Relaxed structures: AgHgPS4

In AgHgPS4, a fraction x of the S atoms was replaced by Se. Every composition used one cell of 14 atoms with 8 of these sites, and the atoms and the lattice relaxed.

AgHgPS4 (Pc), relaxed in LDA (SIESTA):
{"group": "Pc", "cell": {"a": 6.115, "b": 6.208, "c": 9.536, "beta": 128.6}, "sites": [["Ag", "2a", 0.9964, 0.1455, 0.9989], ["Hg", "2a", 0.7681, 0.3186, 0.2611], ["P", "2a", 0.5105, 0.178, 0.5023], ["S", "2a", 0.2277, 0.2149, 0.5537], ["S", "2a", 0.3707, 0.3623, 0.2781], ["S", "2a", 0.5566, 0.1421, 0.9625], ["S", "2a", 0.8939, 0.2995, 0.7182]]}

Ag2Hg2P2Se3S5 (P1), relaxed in PBEsol (our DFT code):
14
Lattice="6.3477 0.0215 -0.0724 0.0222 6.4643 0.0132 -6.3154 -0.0058 7.6903" pbc="T T T"
P 3.223 5.271 0.053
S 1.172 5.086 0.316
S 4.186 4.52 1.697
Hg 3.221 2.061 1.935
Se 0.613 2.418 2.098
S 0.696 5.678 3.618
Ag 3.2 5.606 3.762
P 0.075 1.173 3.881
S -1.979 1.332 4.162
S 1.024 1.988 5.51
Hg 0.05 4.429 5.752
Se -2.542 4.027 5.945
Se -2.505 0.913 7.342
Ag -6.255 0.871 7.678

Ag2Hg2P2Se3S5 (P1), relaxed in LDA (SIESTA):
14
Lattice="6.2357 0.0209 -0.0311 0.0215 6.3375 -0.0065 -6.1542 -0.0289 7.6406" pbc="T T T"
P 3.159 5.191 0.06
S 1.104 4.969 0.367
S 4.211 4.481 1.683
Hg 3.227 2.073 2.012
Se 0.602 2.403 2.089
S 0.649 5.461 3.535
Ag 3.129 5.45 3.742
P 0.081 1.103 3.866
S -1.973 1.289 4.2
S 1.116 1.87 5.48
Hg 0.17 4.303 5.747
Se -2.447 3.905 5.889
Se -2.462 0.969 7.305
Ag -6.109 0.852 7.605

Ag2Hg2P2Se5S3 (P1), relaxed in PBEsol (our DFT code):
14
Lattice="6.3841 0.0034 -0.0469 0.0036 6.5461 0.0368 -6.3204 0.0392 7.7664" pbc="T T T"
Ag 0.048 0.869 0.035
P 3.22 5.34 0.104
S 1.164 5.17 0.342
S 4.164 4.568 1.752
Hg 3.208 2.1 1.989
Se 0.59 2.471 2.105
Se 0.652 5.64 3.568
P 0.034 1.211 3.877
Ag -3.128 5.694 3.909
S -2.01 1.401 4.203
Se 1.176 2.009 5.608
Hg 0.109 4.479 5.877
Se -2.524 4.176 6.064
Se -2.472 0.955 7.495

Ag2Hg2P2Se5S3 (P1), relaxed in LDA (SIESTA):
14
Lattice="6.2878 0.0075 0.0107 0.0082 6.4105 0.0342 -6.1549 0.031 7.7245" pbc="T T T"
Ag 0.02 0.861 0.03
P 3.171 5.255 0.123
S 1.111 5.043 0.406
S 4.199 4.53 1.757
Hg 3.234 2.102 2.079
Se 0.599 2.446 2.093
Se 0.624 5.415 3.542
P 0.048 1.157 3.874
Ag 3.219 5.546 3.872
S -1.998 1.376 4.249
Se 1.271 1.907 5.602
Hg 0.239 4.382 5.933
Se -2.408 4.062 6.029
Se -2.418 1.036 7.462

Ag2Hg2P2Se7S (P1), relaxed in PBEsol (our DFT code):
14
Lattice="6.4182 0.0048 0.0091 0.005 6.6109 0.0029 -6.2862 -0.0011 7.8289" pbc="T T T"
Ag 0.031 0.872 0.007
P 3.219 5.444 0.036
S 1.166 5.24 0.302
Se 4.329 4.61 1.771
Hg 3.263 2.126 2.051
Se 0.618 2.412 2.135
Se 0.694 5.66 3.626
P 0.104 1.184 3.935
Ag -3.133 5.662 3.934
Se -2.097 1.432 4.349
Se 1.231 2 5.679
Hg 0.166 4.496 5.951
Se -2.482 4.204 6.084
Se -2.436 0.96 7.582

Ag2Hg2P2Se7S (P1), relaxed in LDA (SIESTA):
14
Lattice="6.346 -0.0152 0.0607 -0.0156 6.457 0.0009 -6.1523 0.016 7.8151" pbc="T T T"
Ag 6.338 0.843 0.065
P 3.156 5.339 0.056
S 1.1 5.091 0.374
Se 4.353 4.573 1.797
Hg 3.297 2.105 2.105
Se 0.641 2.382 2.122
Se 0.646 5.402 3.615
P 0.125 1.122 3.93
Ag 3.217 5.457 4.005
Se -2.094 1.408 4.366
Se 1.299 1.9 5.693
Hg 0.267 4.401 6.036
Se -2.396 4.081 6.091
Se -2.399 1.061 7.555

AgHgPSe4 (Pc), relaxed in PBEsol (our DFT code):
{"group": "Pc", "cell": {"a": 6.449, "b": 6.622, "c": 10.048, "beta": 128.3}, "sites": [["Ag", "2a", 0.0015, 0.1442, 0.9998], ["Hg", "2a", 0.7676, 0.3188, 0.2602], ["P", "2a", 0.5098, 0.1764, 0.502], ["Se", "2a", 0.2155, 0.2151, 0.5523], ["Se", "2a", 0.3694, 0.3638, 0.274], ["Se", "2a", 0.5642, 0.147, 0.9648], ["Se", "2a", 0.8959, 0.3027, 0.7216]]}

AgHgPSe4 (Pc), relaxed in LDA (SIESTA):
{"group": "Pc", "cell": {"a": 6.389, "b": 6.471, "c": 10.0, "beta": 127.47}, "sites": [["Ag", "2a", 0.9965, 0.1526, 0.0024], ["Hg", "2a", 0.7798, 0.3255, 0.2624], ["P", "2a", 0.5078, 0.1701, 0.5004], ["Se", "2a", 0.2111, 0.216, 0.5548], ["Se", "2a", 0.3731, 0.3684, 0.2738], ["Se", "2a", 0.5517, 0.1669, 0.9602], ["Se", "2a", 0.904, 0.2902, 0.7208]]}
